Relaxed structures: TlGaSSe

In a sheet of TlGaSSe, every Tl atom was replaced by Ag or Hg. Each began in the structure of TlGaSSe, and the atoms and the in-plane lattice relaxed within its symmetry.

A sheet of AgGaSSe, unstable to distortion according to a learned potential, relaxed in PBE (VASP):
4
Lattice="3.8043 0 0 -1.9022 3.2946 0 0 0 17.7208" pbc="T T F"
Se 0 2.196 6.528
Ag 0 0 7.754
Ga 0 0 10.309
S 0 2.196 11.331

A sheet of AgGaSSe, unstable to distortion according to a learned potential, relaxed in r2SCAN (VASP):
4
Lattice="3.7555 0 0 -1.8778 3.2524 0 0 0 17.7208" pbc="T T F"
Se 0 2.168 6.547
Ag 0 0 7.782
Ga 0 0 10.293
S 0 2.168 11.3

A sheet of HgGaSSe, relaxed in PBE (VASP):
4
Lattice="3.5662 0 0 -1.7831 3.0884 0 0 0 17.7665" pbc="T T F"
Se 0 2.059 5.972
Hg 0 0 7.956
Ga 0 0 10.489
S 0 2.059 11.601

A sheet of HgGaSSe, relaxed in LDA (GPAW):
4
Lattice="3.458 0 0 -1.729 2.9948 0 0 0 17.7665" pbc="T T F"
Se 0 1.997 6.032
Hg 0 0 7.97
Ga 0 0 10.439
S 0 1.997 11.578
